Triclinic Ba4Sn3GeO12 from first principles

Ba4Sn3GeO12 was derived from BaGeO3 (P212121) by replacing 75% of the Ge by Sn in an ordered pattern.

Structure relaxed by r2SCAN in a DFT program. Relaxed separately: the hybrid HSE06 and PBEsol.

Computing times, on virtual CPUs of a shared AMD EPYC server
Method | k-points | One run
r2SCAN | 5×4×2 | 3 min on 1 CPU
PBEsol | 5×4×2 | 1.8 min on 1 CPU
r2SCAN+D3(BJ)-ATM | 5×4×2 | 92 s on 1 CPU
DD-RSH-CAM | 3×2×1 | 1.9 min on 1 CPU
HSE06 | 4×3×2 | 2.4 min on 2 CPUs
One run is the wall time to compute the 20-atom cell from scratch, at fixed geometry with those k-points, plus any analysis of its bands, orbitals and charges, which differs between methods. One run of DD-RSH-CAM leaves out the run for its permittivity. Semilocal runs correct the energies, forces and stresses of HSE06 for a coarse k-mesh, and a single run's time leaves them out.

An atom moved by 0.8 Å as the cell relaxed, so its bonds may not be those that it was built with. The HSE06 k-mesh is coarse, which can put its gap about 0.05 eV off.

Property | r2SCAN | HSE06 | PBEsol
Band gap (eV) | 2.93 | 4.06 | 2.34
Formation energy (eV/atom) | −2.327 | −2.174 | −2.195
Volume per atom (Å³) | 18.20 | 18.43 | 17.96
Mean static permittivity | 11.5 | n/a | 12.3

In r2SCAN the gap is indirect; the valence edge is mainly O p. The hybrid DD-RSH-CAM in a DFT program disagrees on the band gap, giving 5.90 eV. The force field rigid-ion Morse has no result, as it relaxes the crystal to another structure.

At 0 K, r2SCAN finds no imaginary vibration at the zone centre.

The crystal is triclinic (P1). Its primitive cell in extended XYZ format, in Å:
20
Lattice="4.2134 -0.0049 -0.0072 -0.0065 6.1969 -0.016 -0.0208 -0.0365 13.9376" pbc="T T T"
O 1.056 1.436 13.213
O 1.101 4.637 6.104
O 3.186 1.27 0.841
O 3.165 4.865 7.557
O 1.039 0.938 8.131
O 1.076 5.189 1.291
O 3.129 2.936 5.164
O 3.157 3.371 12.003
O 1.044 3.93 9.486
O 1.074 2.218 2.684
O 3.132 5.797 4.592
O 3.161 0.331 11.327
Sn 1.005 5.199 8.034
Sn 1.082 0.92 1.257
Sn 3.163 1.617 12.781
Ge 2.907 4.538 5.766
Ba 0.994 1.324 5.186
Ba 1.051 4.894 11.949
Ba 3.145 2.218 9.298
Ba 3.193 3.928 2.482